Relaxed structures: MnCu2Zn6

Films of MnCu2Zn6 were cut with (001) or (100) faces. Each has the bulk's composition, and bare surfaces. Indices refer to the conventional cell of the ordered crystal (C2/m). The in-plane lattice was held at the bulk's, and all atoms relaxed.

MnCu2Zn6 (C2/m), spin-polarized, not the ground state, relaxed in r2SCAN:
{"group": "C2/m", "cell": {"a": 11.318, "b": 3.78, "c": 5.948, "beta": 108.8}, "sites": [["Cu", "4i", 0.0575, 0.5, 0.333], ["Mn", "2a", 0, 0, 0], ["Zn", "4i", 0.1064, 0, 0.6568], ["Zn", "4i", 0.165, 0.5, 0.9957], ["Zn", "4i", 0.221, 0, 0.337]]}

The (001) surface of MnCu2Zn6 (C2/m), 11.3 Å film, spin-polarized, not the ground state, relaxed in r2SCAN:
18
Lattice="5.9652 0.0411 0 -1.2226 3.5773 0 0 0 22.4279" pbc="T T F"
Zn 1.18 2.401 6.445
Zn 4.675 3.595 6.451
Cu 3.526 1.205 6.672
Zn 5.32 1.818 8.425
Mn 2.922 2.996 8.391
Zn 1.753 0.599 8.452
Cu 3.547 1.212 10.294
Zn 1.175 2.399 10.326
Zn 4.671 3.594 10.303
Cu 1.72 0.588 12.134
Zn 5.338 1.824 12.125
Zn 2.869 2.978 12.101
Zn 3.514 1.201 13.976
Mn 1.122 2.381 14.037
Zn 4.689 3.6 14.003
Cu 1.741 0.595 15.756
Zn 5.334 1.823 15.977
Zn 2.863 2.976 15.983

The (001) surface of MnCu2Zn6 (C2/m), 11.3 Å film, spin-polarized, not the ground state, relaxed in PBEsol:
18
Lattice="5.8322 0 0 -1.22 3.5696 0 0 0 22.4279" pbc="T T F"
Zn 1.159 2.389 6.439
Zn 4.531 3.542 6.45
Cu 3.444 1.177 6.674
Zn 1.732 0.592 8.445
Zn 5.173 1.768 8.424
Mn 2.838 2.963 8.37
Cu 3.463 1.184 10.284
Zn 1.154 2.388 10.298
Zn 4.519 3.538 10.29
Cu 1.674 0.572 12.144
Zn -0.602 1.788 12.138
Zn 2.763 2.938 12.13
Zn 3.405 1.164 13.983
Zn 4.576 3.557 14.004
Mn 1.079 2.362 14.058
Cu 1.692 0.578 15.754
Zn 5.218 1.783 15.978
Zn 2.758 2.936 15.989

The (100) surface of MnCu2Zn6 (C2/m), 10.5 Å film, spin-polarized, not the ground state, relaxed in r2SCAN:
18
Lattice="3.7805 0 0 0 5.9479 0 0 0 22.8179" pbc="T T F"
Zn 1.89 2.887 6.534
Zn 0 4.702 7.054
Zn 1.89 0.544 7.507
Cu 0 2.298 8.108
Mn 1.89 4.173 8.766
Cu 0 5.945 9.369
Zn 1.89 1.742 9.826
Zn 0 3.583 10.516
Zn 1.89 5.429 11.108
Zn 0 1.228 11.71
Zn 1.89 3.074 12.302
Zn 0 4.915 12.992
Cu 1.89 0.712 13.449
Mn 0 2.483 14.052
Cu 1.89 4.358 14.71
Zn 0 0.165 15.311
Zn 1.89 1.955 15.764
Zn 0 3.77 16.284

The (100) surface of MnCu2Zn6 (C2/m), 10.5 Å film, spin-polarized, not the ground state, relaxed in PBEsol:
18
Lattice="3.7724 0 0 0 5.928 0 0 0 22.8179" pbc="T T F"
Zn 1.886 2.841 6.639
Zn 0 4.658 7.181
Zn 1.886 0.505 7.612
Cu 0 2.278 8.189
Mn 1.886 4.14 8.796
Cu 0 5.917 9.409
Zn 1.886 1.762 9.875
Zn 0 3.581 10.506
Zn 1.886 5.402 11.087
Zn 0 1.232 11.731
Zn 1.886 3.054 12.312
Zn 0 4.873 12.943
Cu 1.886 0.718 13.409
Mn 0 2.494 14.022
Cu 1.886 4.356 14.629
Zn 0 0.201 15.206
Zn 1.886 1.977 15.637
Zn 0 3.794 16.179
